Relaxed structures: MgLa2Zn3Al4

In MgLa2Zn3Al4, every Mg atom was replaced by Ag or In. Each began in the structure of MgLa2Zn3Al4, and the atoms and the lattice relaxed within its symmetry.

MgLa2Zn3Al4 (P-4m2), relaxed in AM05 (VASP):
{"group": "P-4m2", "cell": {"a": 4.302, "c": 10.97}, "sites": [["Al", "1c", 0.5, 0.5, 0.5], ["Al", "1d", 0, 0, 0.5], ["Al", "2g", 0, 0.5, 0.8548], ["La", "2g", 0, 0.5, 0.259], ["Mg", "1a", 0, 0, 0], ["Zn", "1b", 0.5, 0.5, 0], ["Zn", "2g", 0, 0.5, 0.63]]}

AgLa2Zn3Al4 (P-4m2), relaxed in PBEsol (our DFT code):
{"group": "P-4m2", "cell": {"a": 4.297, "c": 10.692}, "sites": [["Ag", "1a", 0, 0, 0], ["Al", "1c", 0.5, 0.5, 0.5], ["Al", "1d", 0, 0, 0.5], ["Al", "2g", 0, 0.5, 0.8685], ["La", "2g", 0, 0.5, 0.2523], ["Zn", "1b", 0.5, 0.5, 0], ["Zn", "2g", 0, 0.5, 0.6349]]}

InLa2Zn3Al4 (P-4m2), relaxed in AM05 (VASP):
{"group": "P-4m2", "cell": {"a": 4.289, "c": 10.984}, "sites": [["Al", "1c", 0.5, 0.5, 0.5], ["Al", "1d", 0, 0, 0.5], ["Al", "2g", 0, 0.5, 0.8532], ["In", "1a", 0, 0, 0], ["La", "2g", 0, 0.5, 0.255], ["Zn", "1b", 0.5, 0.5, 0], ["Zn", "2g", 0, 0.5, 0.6309]]}

InLa2Zn3Al4 (P-4m2), relaxed in MS-B86bl (VASP):
{"group": "P-4m2", "cell": {"a": 4.351, "c": 11.006}, "sites": [["Al", "1c", 0.5, 0.5, 0.5], ["Al", "1d", 0, 0, 0.5], ["Al", "2g", 0, 0.5, 0.853], ["In", "1a", 0, 0, 0], ["La", "2g", 0, 0.5, 0.2547], ["Zn", "1b", 0.5, 0.5, 0], ["Zn", "2g", 0, 0.5, 0.6282]]}

InLa2Zn3Al4 (P-4m2), relaxed in r2SCAN+SOC (our DFT code):
{"group": "P-4m2", "cell": {"a": 4.334, "c": 11.042}, "sites": [["Al", "1c", 0.5, 0.5, 0.5], ["Al", "1d", 0, 0, 0.5], ["Al", "2g", 0, 0.5, 0.8542], ["In", "1a", 0, 0, 0], ["La", "2g", 0, 0.5, 0.2551], ["Zn", "1b", 0.5, 0.5, 0], ["Zn", "2g", 0, 0.5, 0.6305]]}

InLa2Zn3Al4 (P-4m2), relaxed in HSE06 (our DFT code):
{"group": "P-4m2", "cell": {"a": 4.338, "c": 11.13}, "sites": [["Al", "1c", 0.5, 0.5, 0.5], ["Al", "1d", 0, 0, 0.5], ["Al", "2g", 0, 0.5, 0.8537], ["In", "1a", 0, 0, 0], ["La", "2g", 0, 0.5, 0.2548], ["Zn", "1b", 0.5, 0.5, 0], ["Zn", "2g", 0, 0.5, 0.6314]]}

InLa2Zn3Al4 (P-4m2), relaxed in LDA (CP2K):
{"group": "P-4m2", "cell": {"a": 4.259, "c": 10.826}, "sites": [["Al", "1c", 0.5, 0.5, 0.5], ["Al", "1d", 0, 0, 0.5], ["Al", "2g", 0, 0.5, 0.8534], ["In", "1a", 0, 0, 0], ["La", "2g", 0, 0.5, 0.2544], ["Zn", "1b", 0.5, 0.5, 0], ["Zn", "2g", 0, 0.5, 0.63]]}
